Relaxed structures: LaAu2

Films of LaAu2 with (10-11) faces were cut to different thicknesses. Each has the bulk's composition, and bare surfaces. The in-plane lattice was held at the bulk's, and all atoms relaxed.

LaAu2 (P6/mmm), relaxed in r2SCAN (VASP):
{"group": "P6/mmm", "cell": {"a": 4.759, "c": 3.706}, "sites": [["Au", "2d", "1/3", "2/3", 0.5], ["La", "1a", 0, 0, 0]]}

LaAu2 (P6/mmm), relaxed in PBEsol (Quantum ESPRESSO):
{"group": "P6/mmm", "cell": {"a": 4.729, "c": 3.582}, "sites": [["Au", "2d", "1/3", "2/3", 0.5], ["La", "1a", 0, 0, 0]]}

The (10-11) surface of LaAu2 (P6/mmm), 5.4 Å film, relaxed in r2SCAN (VASP):
6
Lattice="6.0307 0.0334 0 -1.9016 4.3621 0 0 0 16.5984" pbc="T T F"
Au -0.734 2.276 6.597
La 1.97 0.859 7.101
Au 3.206 3.993 7.312
Au 1.445 3.225 9.286
La 4.582 1.997 9.497
Au 1.255 0.547 10.001

The (10-11) surface of LaAu2 (P6/mmm), 5.4 Å film, relaxed in PBEsol (Quantum ESPRESSO):
6
Lattice="5.9323 0.0068 0 -1.8897 4.3349 0 0 0 16.5984" pbc="T T F"
Au -0.715 2.268 6.653
La 1.992 0.869 7.088
Au 3.197 3.973 7.385
Au 1.346 3.166 9.213
La 4.44 1.936 9.51
Au 1.215 0.53 9.945

The (10-11) surface of LaAu2 (P6/mmm), 8.1 Å film, relaxed in r2SCAN (VASP):
9
Lattice="6.0307 0.0334 0 -1.9016 4.3621 0 0 0 19.2972" pbc="T T F"
Au -0.816 2.24 6.663
La 1.955 0.852 7.038
Au 3.149 3.968 7.274
Au 1.289 3.157 9.127
La 4.368 1.904 9.649
Au 1.416 0.617 10.17
Au 3.685 4.202 12.023
La 0.75 2.922 12.259
Au 3.521 1.535 12.634

The (10-11) surface of LaAu2 (P6/mmm), 8.1 Å film, relaxed in PBEsol (Quantum ESPRESSO):
9
Lattice="5.9323 0.0068 0 -1.8897 4.3349 0 0 0 19.2972" pbc="T T F"
Au -0.749 2.253 6.741
La 1.993 0.869 7.063
Au 3.139 3.948 7.33
Au 1.253 3.125 9.122
La 4.288 1.869 9.649
Au 1.392 0.607 10.175
Au 3.548 4.126 11.967
La 0.651 2.863 12.234
Au 3.393 1.479 12.556

The (10-11) surface of LaAu2 (P6/mmm), 10.8 Å film, relaxed in r2SCAN (VASP):
12
Lattice="6.0307 0.0334 0 -1.9016 4.3621 0 0 0 21.996" pbc="T T F"
Au -0.829 2.234 6.632
La 1.925 0.839 6.99
Au 3.112 3.952 7.243
Au 1.272 3.15 9.124
La 4.333 1.889 9.641
Au 1.32 0.575 10.083
Au 3.569 4.151 11.913
La 0.556 2.838 12.355
Au 3.617 1.577 12.872
Au 1.777 0.775 14.753
La 2.964 3.888 15.006
Au -0.313 2.459 15.364

The (10-11) surface of LaAu2 (P6/mmm), 10.8 Å film, relaxed in PBEsol (Quantum ESPRESSO):
12
Lattice="5.9323 0.0068 0 -1.8897 4.3349 0 0 0 21.996" pbc="T T F"
Au -0.726 2.263 6.778
La 2.014 0.878 7.017
Au 3.161 3.957 7.371
Au 1.225 3.114 9.097
La 4.243 1.85 9.715
Au 1.286 0.56 10.062
Au 3.503 4.106 11.934
La 0.545 2.817 12.281
Au 3.563 1.553 12.899
Au 1.628 0.71 14.625
La 2.775 3.789 14.979
Au -0.418 2.397 15.218

The (10-11) surface of LaAu2 (P6/mmm), 13.5 Å film, relaxed in r2SCAN (VASP):
15
Lattice="6.0307 0.0334 0 -1.9016 4.3621 0 0 0 24.6947" pbc="T T F"
Au -0.891 2.207 6.592
La 1.86 0.811 6.967
Au 3.059 3.929 7.208
Au 1.214 3.125 9.076
La 4.287 1.869 9.585
Au 1.275 0.556 10.058
Au 3.536 4.137 11.903
La 0.521 2.823 12.347
Au 3.536 1.541 12.791
Au 1.668 0.727 14.637
La 2.786 3.81 15.11
Au -0.173 2.52 15.619
Au 4.014 1.75 17.487
La 1.084 0.472 17.728
Au 1.933 3.438 18.103

The (10-11) surface of LaAu2 (P6/mmm), 13.5 Å film, relaxed in PBEsol (Quantum ESPRESSO):
15
Lattice="5.9323 0.0068 0 -1.8897 4.3349 0 0 0 24.6947" pbc="T T F"
Au -0.796 2.232 6.731
La 1.933 0.843 7.035
Au 3.088 3.925 7.315
Au 1.206 3.105 9.104
La 4.243 1.85 9.644
Au 1.294 0.564 10.099
Au 3.471 4.092 11.918
La 0.5 2.797 12.347
Au 3.461 1.509 12.777
Au 1.595 0.695 14.595
La 2.689 3.752 15.05
Au -0.206 2.489 15.591
Au 3.844 1.676 17.38
La 0.957 0.417 17.66
Au 1.796 3.362 17.964
